Relaxed structures: GaAlP2

In GaAlP2 at 0.5 GPa, every P atom was replaced by N or As. Each began in the structure of GaAlP2, and the atoms and the lattice relaxed at 0.5 GPa within its symmetry.

GaAlN2 (P3m1), at 0.5 GPa, relaxed in PBE (Quantum ESPRESSO):
{"group": "P3m1", "cell": {"a": 3.171, "c": 5.142}, "sites": [["Al", "1a", 0, 0, 0.9969], ["Ga", "1b", "1/3", "2/3", 0.4989], ["N", "1a", 0, 0, 0.3679], ["N", "1b", "1/3", "2/3", 0.8843]]}

GaAlAs2 (P3m1), at 0.5 GPa, relaxed in PBE (Quantum ESPRESSO):
{"group": "P3m1", "cell": {"a": 4.038, "c": 6.647}, "sites": [["Al", "1a", 0, 0, 0.9989], ["As", "1a", 0, 0, 0.373], ["As", "1b", "1/3", "2/3", 0.8754], ["Ga", "1b", "1/3", "2/3", 0.5007]]}
